Computed properties of Mo4ReS6Te4 (R3m)

The starting structure is that of MoS2 (R3m), with 1/5 of the Mo replaced by Re and 2/5 of the S replaced by Te in one ordered arrangement.

Method
We optimised the atoms and lattice with plane-wave r2SCAN+D3(BJ) in VASP, keeping the symmetry.

Computing times, on virtual CPUs of a shared Intel Xeon server
Method | k-points | One run
r2SCAN+D3(BJ) (VASP) | 10×10×10 | 54 min on 16 CPUs
r2SCAN-L (VASP) | 10×10×10 | 3.6 min on 16 CPUs
One run is the wall time to compute the 15-atom cell from scratch, at fixed geometry with those k-points, plus any analysis of its bands, orbitals and charges, which differs between methods.

The formation energy's elemental references include the S8 molecule. The density of states is a broadened average over interpolated bands, and can be 20% or more from the value at the Fermi level itself. The k-mesh alone can make changes of about 3% in the density of states, so its trend here is hardly resolved.

Structure
The crystal is trigonal (R3m). Its primitive cell in extended XYZ format, in Å:
15
Lattice="-3.2999 0 0 1.6499 -2.8578 0 1.6499 0.9526 32.6036" pbc="T T T"
S 0 0 14.699
S 1.65 -0.953 17.641
S 0 -1.905 24.258
S -1.65 -0.953 2.092
S 0 -1.905 5.049
S 0 -1.905 8.072
Mo 0 0 0.612
Mo -1.65 -0.953 6.562
Mo 0 -1.905 13.222
Mo 1.65 -0.953 25.739
Te 0 0 11.307
Te 1.65 -0.953 21.032
Te 0 -1.905 27.657
Te 0 0 31.303
Re 0 0 19.044

Properties
Method | Formation energy (eV/atom) | Volume per atom (Å³) | Density of states within 0.4 eV of E_F (states/eV per atom)
r2SCAN+D3(BJ) | −0.579 | 20.50 | 0.27

It has no band gap in r2SCAN+D3(BJ), and the states at the Fermi level are mainly Re d and Mo d.